Relaxed structures: CaMg2Pd9

In CaMg2Pd9, one Pd atom in 18 (site 3 of 4) was replaced by Ni, Pt or Au. All runs used one cell of 24 atoms, in which the atoms and the lattice relaxed.

Ni substituting for Pd (site 3 of 4) in CaMg2Pd9 (P4/mmm), 1 in 18, spin-polarized, relaxed in r2SCAN (VASP):
{"group": "I4mm", "cell": {"a": 5.683, "c": 23.366}, "sites": [["Ca", "4b", 0, 0.5, 0.4991], ["Mg", "4b", 0, 0.5, 0.1705], ["Mg", "4b", 0, 0.5, 0.3304], ["Ni", "2a", 0, 0, 0.8304], ["Pd", "2a", 0, 0, 0.1718], ["Pd", "2a", 0, 0, 0.3306], ["Pd", "2a", 0, 0, 0.4984], ["Pd", "2a", 0, 0, 0.6703], ["Pd", "2a", 0, 0, 0.9985], ["Pd", "8c", 0.2455, 0.2455, 0.9073], ["Pd", "8c", 0.2458, 0.2458, 0.7529], ["Pd", "8c", 0.2493, 0.2493, 0.0898]]}

Ni substituting for Pd (site 3 of 4) in CaMg2Pd9 (P4/mmm), 1 in 18, spin-polarized, relaxed in PBEsol (VASP):
{"group": "I4mm", "cell": {"a": 5.623, "c": 23.239}, "sites": [["Ca", "4b", 0, 0.5, 0.499], ["Mg", "4b", 0, 0.5, 0.1703], ["Mg", "4b", 0, 0.5, 0.3307], ["Ni", "2a", 0, 0, 0.8306], ["Pd", "2a", 0, 0, 0.1711], ["Pd", "2a", 0, 0, 0.3309], ["Pd", "2a", 0, 0, 0.4984], ["Pd", "2a", 0, 0, 0.6698], ["Pd", "2a", 0, 0, 0.9991], ["Pd", "8c", 0.2459, 0.2459, 0.9084], ["Pd", "8c", 0.2463, 0.2463, 0.7525], ["Pd", "8c", 0.2495, 0.2495, 0.0891]]}

Pt substituting for Pd (site 3 of 4) in CaMg2Pd9 (P4/mmm), 1 in 18, relaxed in r2SCAN (VASP):
{"group": "I4mm", "cell": {"a": 5.665, "c": 23.734}, "sites": [["Ca", "4b", 0, 0.5, 0.5], ["Mg", "4b", 0, 0.5, 0.1697], ["Mg", "4b", 0, 0.5, 0.3303], ["Pd", "2a", 0, 0, 0.0005], ["Pd", "2a", 0, 0, 0.1699], ["Pd", "2a", 0, 0, 0.3305], ["Pd", "2a", 0, 0, 0.4991], ["Pd", "2a", 0, 0, 0.6696], ["Pd", "8c", 0.2498, 0.2498, 0.91], ["Pd", "8c", 0.2498, 0.2498, 0.5897], ["Pd", "8c", 0.2499, 0.2499, 0.2502], ["Pt", "2a", 0, 0, 0.8303]]}

Pt substituting for Pd (site 3 of 4) in CaMg2Pd9 (P4/mmm), 1 in 18, relaxed in PBEsol (VASP):
{"group": "I4mm", "cell": {"a": 5.608, "c": 23.6}, "sites": [["Ca", "4b", 0, 0.5, 0.5], ["Mg", "4b", 0, 0.5, 0.1694], ["Mg", "4b", 0, 0.5, 0.3306], ["Pd", "2a", 0, 0, 0.0004], ["Pd", "2a", 0, 0, 0.1695], ["Pd", "2a", 0, 0, 0.3309], ["Pd", "2a", 0, 0, 0.4993], ["Pd", "2a", 0, 0, 0.6691], ["Pd", "8c", 0.2499, 0.2499, 0.589], ["Pd", "8c", 0.2499, 0.2499, 0.2503], ["Pd", "8c", 0.2499, 0.2499, 0.9107], ["Pt", "2a", 0, 0, 0.8308]]}

Au substituting for Pd (site 3 of 4) in CaMg2Pd9 (P4/mmm), 1 in 18, relaxed in r2SCAN (VASP):
{"group": "I4mm", "cell": {"a": 5.681, "c": 23.769}, "sites": [["Au", "2a", 0, 0, 0.8309], ["Ca", "4b", 0, 0.5, 0.0003], ["Mg", "4b", 0, 0.5, 0.1692], ["Mg", "4b", 0, 0.5, 0.3304], ["Pd", "2a", 0, 0, 0.1691], ["Pd", "2a", 0, 0, 0.3303], ["Pd", "2a", 0, 0, 0.5007], ["Pd", "2a", 0, 0, 0.6691], ["Pd", "2a", 0, 0, 0], ["Pd", "8c", 0.2484, 0.2484, 0.4111], ["Pd", "8c", 0.2494, 0.2494, 0.2493], ["Pd", "8c", 0.2498, 0.2498, 0.0897]]}

Au substituting for Pd (site 3 of 4) in CaMg2Pd9 (P4/mmm), 1 in 18, relaxed in PBEsol (VASP):
{"group": "I4mm", "cell": {"a": 5.625, "c": 23.61}, "sites": [["Au", "2a", 0, 0, 0.8311], ["Ca", "4b", 0, 0.5, 0.0003], ["Mg", "4b", 0, 0.5, 0.169], ["Mg", "4b", 0, 0.5, 0.3306], ["Pd", "2a", 0, 0, 0], ["Pd", "2a", 0, 0, 0.1688], ["Pd", "2a", 0, 0, 0.3307], ["Pd", "2a", 0, 0, 0.5007], ["Pd", "2a", 0, 0, 0.6687], ["Pd", "8c", 0.2485, 0.2485, 0.4117], ["Pd", "8c", 0.2493, 0.2493, 0.2493], ["Pd", "8c", 0.2498, 0.2498, 0.089]]}
